Relaxed structures: Ca3Zn2Si4

Films of Ca3Zn2Si4 were cut with (001) or (110) faces. Each has the bulk's composition, and bare surfaces. Indices refer to the conventional cell of the ordered crystal (C2/m). The in-plane lattice was held at the bulk's, and all atoms relaxed.

Ca3Zn2Si4 (C2/m), relaxed in PBEsol:
{"group": "C2/m", "cell": {"a": 11.021, "b": 4.1, "c": 8.185, "beta": 98.73}, "sites": [["Ca", "2a", 0, 0, 0], ["Ca", "4i", 0.1624, 0.5, 0.6695], ["Si", "4i", 0.0584, 0, 0.3908], ["Si", "4i", 0.2182, 0.5, 0.0542], ["Zn", "4i", 0.1133, 0.5, 0.2836]]}

Ca3Zn2Si4 (C2/m), relaxed in r2SCAN+D4:
{"group": "C2/m", "cell": {"a": 11.122, "b": 4.11, "c": 8.218, "beta": 97.89}, "sites": [["Ca", "2a", 0, 0, 0], ["Ca", "4i", 0.1623, 0.5, 0.6695], ["Si", "4i", 0.0585, 0, 0.3906], ["Si", "4i", 0.2177, 0.5, 0.0536], ["Zn", "4i", 0.1132, 0.5, 0.2836]]}

The (001) surface of Ca3Zn2Si4 (C2/m), 16.2 Å film, relaxed in r2SCAN:
18
Lattice="4.1202 0 0 -2.0601 5.5874 0 0 0 27.4136" pbc="T T F"
Si 0 1.26 6.562
Ca 0 4.643 6.801
Zn 2.06 2.14 7.301
Si 2.06 3.766 9.097
Ca 0 1.362 9.614
Si 0 4.507 10.095
Zn 2.06 0.406 11.92
Ca 2.06 3.515 12.32
Si 0 1.12 12.813
Si 0 2.658 14.601
Ca 2.06 0.263 15.094
Zn 2.06 3.372 15.494
Si 2.06 4.858 17.318
Ca 0 2.416 17.799
Si 2.06 0.012 18.317
Zn 2.06 1.637 20.113
Ca 2.06 4.723 20.613
Si 0 2.518 20.851

The (001) surface of Ca3Zn2Si4 (C2/m), 16.2 Å film, relaxed in PBEsol:
18
Lattice="4.0996 0 0 -2.0498 5.5106 0 0 0 27.4136" pbc="T T F"
Si 0 1.097 6.653
Ca 0 4.45 6.875
Zn 2.05 1.996 7.381
Si 2.05 3.66 9.126
Ca 0 1.291 9.674
Si 0 4.392 10.125
Zn 2.05 0.369 11.941
Ca 2.05 3.449 12.324
Si 0 1.088 12.826
Si 0 2.638 14.587
Ca 2.05 0.277 15.089
Zn 2.05 3.357 15.473
Si 2.05 4.845 17.288
Ca 0 2.435 17.74
Si 2.05 0.066 18.287
Zn 2.05 1.73 20.032
Ca 2.05 4.786 20.538
Si 0 2.63 20.761

The (110) surface of Ca3Zn2Si4 (C2/m), 7.7 Å film, relaxed in r2SCAN:
18
Lattice="8.244 0.0676 0 -0.7944 5.9021 0 0 0 19.8046" pbc="T T F"
Zn 1.91 0.467 6.782
Ca 5.229 0.937 6.842
Si -0.134 1.529 6.852
Si 4.368 3.799 7.705
Ca 7.329 4.398 7.864
Si 2.389 4.959 8.103
Si 7.331 1.427 9.059
Ca 2.172 2.093 9.283
Zn 5.291 2.569 9.569
Zn 1.329 4.905 10.235
Ca 4.447 5.381 10.521
Si 0.083 0.144 10.746
Si 4.231 2.515 11.702
Ca 7.534 3.144 11.94
Si 2.252 3.675 12.1
Ca 2.185 0.635 12.963
Zn 5.504 1.105 13.022
Si 6.754 5.945 12.952

The (110) surface of Ca3Zn2Si4 (C2/m), 7.7 Å film, relaxed in PBEsol:
18
Lattice="8.1846 0 0 -0.8364 5.8197 0 0 0 19.8046" pbc="T T F"
Zn 1.944 0.516 6.791
Ca 5.211 0.879 6.86
Si -0.12 1.555 6.863
Si 4.31 3.693 7.701
Ca 7.261 4.311 7.896
Si 2.329 4.853 8.097
Si 7.279 1.368 9.063
Ca 2.141 2.039 9.316
Zn 5.233 2.488 9.572
Zn 1.279 4.82 10.232
Ca 4.371 5.269 10.489
Si 0.069 0.12 10.741
Si 4.183 2.455 11.707
Ca 7.435 2.997 11.908
Si 2.202 3.615 12.103
Ca 2.137 0.609 12.944
Si 6.632 5.753 12.942
Zn 5.404 0.972 13.014

The (110) surface of Ca3Zn2Si4 (C2/m), 7.7 Å film, relaxed in r2SCAN+D4:
18
Lattice="8.2181 0.0538 0 -0.8015 5.8748 0 0 0 19.8046" pbc="T T F"
Zn 1.914 0.474 6.784
Ca 5.215 0.924 6.839
Si -0.129 1.532 6.857
Si 4.345 3.771 7.705
Ca 7.303 4.372 7.868
Si 2.371 4.931 8.106
Si 7.308 1.413 9.06
Ca 2.163 2.077 9.289
Zn 5.271 2.55 9.568
Zn 1.316 4.877 10.237
Ca 4.424 5.35 10.515
Si 0.08 0.139 10.745
Si 4.215 2.496 11.698
Ca 7.501 3.108 11.936
Si 2.241 3.656 12.099
Si 6.716 5.895 12.948
Ca 2.173 0.628 12.966
Zn 5.474 1.078 13.021
